Computed properties of V2AsI (P-6m2)

V2AsI was modelled from V2PI (P-6m2; itself made from VSe by substitution) by replacing P by As.

How was it computed?
The DFT code relaxed the cell in PBEsol, with the DFT code's soft PAW datasets, plane waves to 420 eV, Gaussian smearing of 0.1 eV. That geometry also served for r2SCAN. A copy was also relaxed with the machine-learned potential MACE-MPA-0.

Computing times, on virtual CPUs of a shared Intel Xeon (Granite Rapids) server
Method | k-points | One run
PBEsol | 12×12×7 | 40 s on 1 CPU
r2SCAN | 12×12×7 | 1.7 min on 1 CPU
HSEsol | 7×7×4 | 2.6 min on 1 CPU
MACE-MPA-0 | n/a | under 1 s on 1 CPU
One run is the wall time to compute the 4-atom cell from scratch, at fixed geometry with those k-points, plus any analysis of its bands, orbitals and charges, which differs between methods.

Spin-orbit coupling is left out of the properties listed below, though the crystal holds I. The formation energy's elemental references include the I2 molecule.

What does the calculation predict?
Property | PBEsol | MACE-MPA-0 | r2SCAN
Band gap (eV) | 0.29 | n/a | 0.41
Formation energy (eV/atom) | −0.122 | −0.120 | n/a
Volume per atom (Å³) | 20.05 | 20.90 | n/a
Bulk modulus (GPa) | n/a | 39 | n/a

What is known of its stability?
At 0 K, MACE-MPA-0 finds it unstable, with imaginary vibration in a supercell of 32 atoms (down to 40i cm⁻¹).

Where are the atoms?
data_V2AsI
_symmetry_space_group_name_H-M 'P-6m2'
_symmetry_Int_Tables_number 187
_cell_length_a 4.002
_cell_length_b 4.002
_cell_length_c 5.782
_cell_angle_alpha 90
_cell_angle_beta 90
_cell_angle_gamma 120
loop_
_atom_site_label
_atom_site_fract_x
_atom_site_fract_y
_atom_site_fract_z
As1 0.3333 0.6667 0
V1 0 0 0.1747
I1 0.6667 0.3333 0.5